Relaxed structures: B2CS

In B2CS, every S atom was replaced by O, Se or Te. Each began in the structure of B2CS, and the atoms and the lattice relaxed within its symmetry.

B2CO (P3m1), relaxed in rev-vdW-DF2 (VASP):
{"group": "P3m1", "cell": {"a": 2.616, "c": 5.032}, "sites": [["B", "1b", "1/3", "2/3", 0.3296], ["B", "1c", "2/3", "1/3", 0.9653], ["C", "1b", "1/3", "2/3", 0.0095], ["O", "1c", "2/3", "1/3", 0.4455]]}

B2CSe (P3m1), held on the lattice of B2CS, relaxed in rev-vdW-DF2 (VASP):
{"group": "P3m1", "cell": {"a": 2.864, "c": 5.506}, "sites": [["B", "1b", "1/3", "2/3", 0.2942], ["B", "1c", "2/3", "1/3", 0.9652], ["C", "1b", "1/3", "2/3", 0.0016], ["Se", "1c", "2/3", "1/3", 0.4889]]}
